Relaxed structures: LaRh2Cu4

In LaRh2Cu4, one La atom in 4 was replaced by Zr or Ce. All runs used one cell of 28 atoms, in which the atoms and the lattice relaxed.

LaRh2Cu4 (I4/mmm), relaxed in PBEsol (our DFT code):
{"group": "I4/mmm", "cell": {"a": 6.348, "c": 5.146}, "sites": [["Cu", "8h", 0.1924, 0.1924, 0.5], ["La", "2a", 0, 0, 0], ["Rh", "4d", 0, 0.5, 0.25]]}

LaRh2Cu4 (I4/mmm), relaxed in vdW-DF3-opt1 (Quantum ESPRESSO):
{"group": "I4/mmm", "cell": {"a": 6.364, "c": 5.169}, "sites": [["Cu", "8h", 0.1917, 0.1917, 0.5], ["La", "2a", 0, 0, 0], ["Rh", "4d", 0, 0.5, 0.25]]}

LaRh2Cu4 (I4/mmm), relaxed in r2SCAN+D3(BJ)+SOC (our DFT code):
{"group": "I4/mmm", "cell": {"a": 6.351, "c": 5.156}, "sites": [["Cu", "8h", 0.1917, 0.1917, 0.5], ["La", "2a", 0, 0, 0], ["Rh", "4d", 0, 0.5, 0.25]]}

LaRh2Cu4 (I4/mmm), relaxed in HSE06 (our DFT code):
{"group": "I4/mmm", "cell": {"a": 6.426, "c": 5.211}, "sites": [["Cu", "8h", 0.1923, 0.1923, 0.5], ["La", "2a", 0, 0, 0], ["Rh", "4d", 0, 0.5, 0.25]]}

Zr substituting for La in LaRh2Cu4 (I4/mmm), 1 in 4, relaxed in r2SCAN (our DFT code):
{"group": "I4/mmm", "cell": {"a": 8.97, "c": 10.306}, "sites": [["Cu", "8i", 0, 0.2958, 0], ["Cu", "8j", 0, 0.313, 0.5], ["Cu", "16n", 0, 0.1888, 0.2429], ["La", "2b", 0, 0, 0.5], ["La", "4d", 0, 0.5, 0.25], ["Rh", "16m", 0.2499, 0.2499, 0.3745], ["Zr", "2a", 0, 0, 0]]}

Zr substituting for La in LaRh2Cu4 (I4/mmm), 1 in 4, relaxed in PBEsol (our DFT code):
{"group": "I4/mmm", "cell": {"a": 8.917, "c": 10.217}, "sites": [["Cu", "8i", 0, 0.2962, 0], ["Cu", "8j", 0, 0.312, 0.5], ["Cu", "16n", 0, 0.1897, 0.2439], ["La", "2b", 0, 0, 0.5], ["La", "4d", 0, 0.5, 0.25], ["Rh", "16m", 0.25, 0.25, 0.1255], ["Zr", "2a", 0, 0, 0]]}

Zr substituting for La in LaRh2Cu4 (I4/mmm), 1 in 4, relaxed in vdW-DF3-opt1 (Quantum ESPRESSO):
{"group": "I4/mmm", "cell": {"a": 8.936, "c": 10.265}, "sites": [["Cu", "8i", 0, 0.2956, 0], ["Cu", "8j", 0, 0.3133, 0.5], ["Cu", "16n", 0, 0.1891, 0.2432], ["La", "2b", 0, 0, 0.5], ["La", "4d", 0, 0.5, 0.25], ["Rh", "16m", 0.2496, 0.2496, 0.3746], ["Zr", "2a", 0, 0, 0]]}

Zr substituting for La in LaRh2Cu4 (I4/mmm), 1 in 4, relaxed in r2SCAN+D3(BJ)+SOC (our DFT code):
{"group": "I4/mmm", "cell": {"a": 8.919, "c": 10.229}, "sites": [["Cu", "8i", 0, 0.2963, 0], ["Cu", "8j", 0, 0.3129, 0.5], ["Cu", "16n", 0, 0.1889, 0.2433], ["La", "2b", 0, 0, 0.5], ["La", "4d", 0, 0.5, 0.25], ["Rh", "16m", 0.2499, 0.2499, 0.3745], ["Zr", "2a", 0, 0, 0]]}

Zr substituting for La in LaRh2Cu4 (I4/mmm), 1 in 4, relaxed in HSE06 (our DFT code):
{"group": "I4/mmm", "cell": {"a": 9.05, "c": 10.283}, "sites": [["Cu", "8i", 0, 0.295, 0], ["Cu", "8j", 0, 0.3114, 0.5], ["Cu", "16n", 0, 0.1883, 0.2437], ["La", "2b", 0, 0, 0.5], ["La", "4d", 0, 0.5, 0.25], ["Rh", "16m", 0.2499, 0.2499, 0.1283], ["Zr", "2a", 0, 0, 0]]}
